Orthorhombic Al3O4 from first principles

The starting structure is that of Fe3O4 (Cc), with Fe replaced by Al.

Method
Structure relaxed by PBE in a DFT program. Relaxed separately: r2SCAN.

Computing times, on virtual CPUs of a shared Intel Xeon (Granite Rapids) server
Method | k-points | One run
PBE | 8×8×8 | 79 s on 1 CPU
r2SCAN | 8×8×8 | 62 s on 1 CPU
One run is the wall time to compute the 14-atom cell from scratch, at fixed geometry with those k-points, plus any analysis of its bands, orbitals and charges, which differs between methods.

A machine-learned potential finds that this structure, once disturbed, distorts and gains at least 73 meV per atom. The density of states is a broadened average over interpolated bands, and can be 20% or more from the value at the Fermi level itself. The k-mesh alone can make changes of about 3% in the density of states, so its trend here is hardly resolved.

Structure
{"space_group": "Imma (No. 74)", "abc_angstrom": [5.57, 6.091, 8.129], "angles": [90, 90, 90], "sites": [["O", "8h", 0, 0.5399, 0.2351], ["O", "8i", 0.2384, 0.75, 0.0091], ["Al", "4e", 0, 0.25, 0.3487], ["Al", "4a", 0, 0, 0], ["Al", "4d", 0.25, 0.25, 0.75]]}

Stability
At 0 K, PBE finds it unstable, with imaginary vibration at the zone centre (down to 290i cm⁻¹). The machine-learned potential MACE-MPA-0 relaxes the crystal into a higher symmetry, or very nearly so.

Properties
Property | PBE | r2SCAN
Formation energy (eV/atom) | −2.535 | n/a
Volume per atom (Å³) | 9.85 | 9.51
Density of states within 0.4 eV of E_F (states/eV per atom) | 0.17 | 0.17
Highest phonon at Γ (cm⁻¹) | 651 | n/a

It has no band gap in PBE.